Y4ZnGa3 (P4/mmm)

The starting structure is a calculated one from the Alexandria database (agm005925082).

We optimised the atoms and lattice with plane-wave r2SCAN in our DFT code, keeping the symmetry. For comparison we relaxed it with PBEsol (our DFT code).

Computing times, on virtual CPUs of a shared AMD EPYC server
Method | k-points | One run
r2SCAN (our DFT code) | 7×7×5 | 43 s on 1 CPU
PBEsol (our DFT code) | 7×7×5 | 17 s on 1 CPU
mBEEF (VASP) | 7×7×5 | not given
rSCAN (GPAW) | 7×7×5 | not given
HSE06 (our DFT code) | 6×6×4 | 47 s on 4 CPUs
HISS (our DFT code) | 6×6×4 | 52 s on 4 CPUs
One run is the wall time to compute the 8-atom cell from scratch, at fixed geometry with those k-points, plus any analysis of its bands, orbitals and charges, which differs between methods.

The resistivity is only the part that phonons cause in a perfect, ordered crystal, by the Boltzmann equation with harmonic phonons and no thermal expansion. In tests, half of 74 compounds measured 1.1 to 2 times r2SCAN's value, or 1.2 to 2.1 times PBEsol's, in part from their defects. A quarter measured more, carbides often several times as much, and a few about a third less than was computed. The mean over directions is the inverse of the mean conductivity, and is near a polycrystal's value.

Property | Method and value
Formation energy (eV/atom) | r2SCAN gives −0.622, PBEsol gives −0.587
Volume per atom (Å³) | r2SCAN gives 22.60, PBEsol gives 21.85
Resistivity from phonons at 300 K (mean over directions), in μΩ cm | r2SCAN gives 30.0, PBEsol gives 29.8
Bulk modulus (GPa) | PBEsol gives 72

It has no band gap in r2SCAN, and the states at the Fermi level are mainly Y d. It has none in HSE06 or HISS either.

At 0 K, r2SCAN finds no imaginary vibration in a supercell of 64 atoms.

The crystal is tetragonal (P4/mmm). Its primitive cell in JSON:
{"lattice_angstrom": [[5.0416, 0.0, 0.0], [0.0, 5.0416, 0.0], [0.0, 0.0, 7.1146]], "species": ["Zn", "Ga", "Ga", "Ga", "Y", "Y", "Y", "Y"], "fractional": [[0.0, 0.0, 0.0], [0.0, 0.0, 0.5], [0.5, 0.5, 0.0], [0.5, 0.5, 0.5], [0.0, 0.5, 0.2491], [0.0, 0.5, 0.7509], [0.5, 0.0, 0.2491], [0.5, 0.0, 0.7509]]}